Relaxed structures: Hf3P2

One point defect at a time was put into Hf3P2: Hf vacancy (site 1 of 3); O interstitial. The perfect cell has 40 atoms. Its lattice was held, and the atoms relaxed.

A neutral Hf vacancy (site 1 of 3) in Hf3P2 (Pnma), 40-atom cell, relaxed in PBEsol:
39
Lattice="0 -7.1074 0 10.0848 0 0 0 3.5537 9.7587" pbc="T T T"
P 8.152 -0.888 0.025
Hf 3.764 -4.442 0.621
Hf 3.708 -0.888 0.564
Hf 0.457 -0.888 1.242
Hf 0.452 -4.442 1.269
P 5.282 -6.247 1.727
P 5.282 -2.637 1.727
Hf 7.896 -6.216 1.99
Hf 7.896 -2.669 1.99
Hf 2.862 -2.635 2.902
Hf 2.862 0.859 2.902
P 0.289 -2.655 3.165
P 0.289 0.879 3.165
Hf 5.523 -4.442 3.611
Hf 5.5 -0.888 3.653
Hf 8.849 -4.442 4.254
Hf 8.862 -0.888 4.273
P 3.128 -4.442 4.798
P 7.004 -2.662 4.873
P 3.077 -0.888 4.931
P 7.004 0.886 4.873
Hf 1.283 -2.746 5.563
Hf 1.283 0.969 5.563
Hf 4.607 -2.685 6.09
Hf 4.607 0.908 6.09
P 9.87 -0.888 6.638
P 9.814 -4.442 6.667
Hf 7.239 -4.442 6.843
Hf 7.251 -0.888 6.87
Hf 2.191 -0.888 7.789
P 4.781 -0.888 7.993
P 4.772 2.665 7.963
Hf 9.613 -2.653 8.536
Hf 9.613 0.876 8.536
Hf 6.267 -2.694 9.117
Hf 6.267 0.917 9.117
P 1.904 -2.647 9.738
P 8.114 -0.888 9.75
P 1.904 0.87 9.738

A neutral O interstitial in Hf3P2 (Pnma), 40-atom cell, relaxed in PBEsol:
41
Lattice="0 -7.1074 0 10.0848 0 0 0 3.5537 9.7587" pbc="T T T"
P 8.133 -4.44 0.047
P 8.133 -0.89 0.047
P 1.95 -6.219 0.109
P 1.953 -2.665 0.091
Hf 3.826 -4.452 0.647
Hf 3.826 -0.879 0.647
Hf 0.447 -4.44 1.275
Hf 0.447 -0.89 1.275
P 5.338 -6.219 1.773
P 5.328 -2.665 1.764
Hf 7.925 -6.219 2.027
Hf 7.917 -2.665 2.024
Hf 2.875 -2.665 2.864
Hf 2.873 0.888 2.895
P 0.291 -2.665 3.166
P 0.287 0.888 3.151
Hf 5.56 -4.441 3.653
Hf 5.56 -0.889 3.653
Hf 8.875 -4.441 4.288
Hf 8.875 -0.889 4.288
P 3.14 -4.402 4.77
P 3.14 -0.928 4.77
P 7.016 -2.665 4.917
P 7.045 0.888 4.888
Hf 1.285 -2.665 5.547
Hf 1.265 0.888 5.52
Hf 4.577 -2.665 6.122
Hf 4.602 0.888 6.098
P 9.845 -4.448 6.677
P 9.845 -0.882 6.677
Hf 7.244 -4.452 6.884
Hf 7.244 -0.879 6.884
O 2.7 0.888 7.031
Hf 2.174 -0.937 7.857
Hf 2.174 2.713 7.857
P 4.809 -0.918 8.036
P 4.809 2.695 8.036
Hf 9.613 -2.665 8.582
Hf 9.596 0.888 8.596
Hf 6.296 0.888 9.139
Hf 6.316 -2.665 9.157
